Crystal record: Zr4AlCN4 (Imm2)

This crystal was modelled from Zr4CrCN4 (Imm2; itself made from ZrN by substitution) by replacing Cr by Al.

The geometry is from PBEsol (VASP, 520 eV cutoff) under symmetry constraints. Values from the machine-learned potential MACE-MPA-0 follow a separate relaxation.

Computing times, on virtual CPUs of a shared Intel Xeon server
Method | k-points | One run
PBEsol (VASP) | 9×9×9 | 2.3 min on 2 CPUs
r2SCAN (VASP) | 9×9×9 | 1.9 min on 6 CPUs
MACE-MPA-0 | n/a | under 1 s on 1 CPU
One run is the wall time to compute the 10-atom cell from scratch, at fixed geometry with those k-points, plus any analysis of its bands, orbitals and charges, which differs between methods.

The formation energy's elemental references include diamond-cubic C. The density of states is a broadened average over interpolated bands, and can be 20% or more from the value at the Fermi level itself.

Property | Method and value
Formation energy (eV/atom) | PBEsol gives −1.531, MACE-MPA-0 gives −1.350
Volume per atom (Å³) | PBEsol gives 11.48, MACE-MPA-0 gives 11.86
Density of states at E_F (states/eV per atom) | PBEsol gives 0.24

It has no band gap in PBEsol, and the states at the Fermi level are mainly Zr d.

At 0 K, MACE-MPA-0 finds it unstable, with imaginary vibration at the zone centre (down to 224i cm⁻¹).

The crystal is orthorhombic (Imm2). Its primitive cell in fractional coordinates:
a, b, c = 3.182, 4.546, 8.406 Å; α, β, γ = 105.69°, 100.91°, 90°
C 0.7919 0.7919 0.5837
N 0.0009 0.0009 0.0019
N 0.6085 0.6085 0.217
N 0.1981 0.1981 0.3962
N 0.3995 0.3995 0.799
Al 0.2037 0.7037 0.4074
Zr 0.9999 0.4999 0.9998
Zr 0.6013 0.1013 0.2026
Zr 0.7982 0.2982 0.5965
Zr 0.398 0.898 0.796